CaMg2CdN2I2 (Cmm2)

This crystal was modelled from Mg3CdN2I2 (Cmm2; itself made from CdZn3Se4 by substitution) by replacing 33.3% of the Mg by Ca in an ordered pattern.

How was it computed?
We optimised the atoms and lattice with plane-wave PBEsol in VASP, keeping the symmetry. We then ran the hybrid HSE06@PBE (GPAW) on the result. For comparison we relaxed it with the machine-learned potential PET-OMat-S.

Computing times, on virtual CPUs of a shared server
Method | k-points | One run
PBEsol (VASP) | 5×5×4 | not given
GLLB-SC (GPAW) | 5×5×4 | 3.5 min on 2 CPUs
HSE06@PBE (GPAW) | 3×3×3 | 2.1 min on 4 CPUs
PET-OMat-S | n/a | under 1 s on 1 CPU
One run is the wall time to compute the 8-atom cell from scratch, at fixed geometry with those k-points, plus any analysis of its bands, orbitals and charges, which differs between methods.

Spin-orbit coupling is left out of the properties listed below, though the crystal holds I. The formation energy's elemental references include the I2 molecule.

What does the calculation predict?
Property | Method and value
Band gap (eV) | PBEsol gives 1.06, HSE06@PBE gives 1.86
Formation energy (eV/atom) | PBEsol gives −0.682, PET-OMat-S gives −0.645
Volume per atom (Å³) | PBEsol gives 24.29, PET-OMat-S gives 25.42
Bulk modulus (GPa) | PET-OMat-S gives 39
Harmonic-mean electron mass (m_e) | PBEsol gives 0.449

In PBEsol the gap is indirect; the valence edge is mainly I p. GLLB-SC in the program GPAW disagrees on the band gap, giving 2.36 eV.

What is known of its stability?
At 0 K, PET-OMat-S finds no imaginary vibration in a supercell of 64 atoms. Its PBEsol energy of mixing from Mg3CdN2I2 and Ca3CdN2I2 in the Cmm2 structure is −6 meV/atom.

Where are the atoms?
The crystal is orthorhombic, Cmm2 (No. 35), with a = 7.428 Å, b = 7.912 Å, c = 6.612 Å. Its sites are N 4e (0, 0.257, 0.738); Ca 2b (0, 1/2, 0.928); Mg 4c (1/4, 1/4, 0.601); Cd 2a (0, 0, 0.819); I 4d (0.242, 0, 0.287).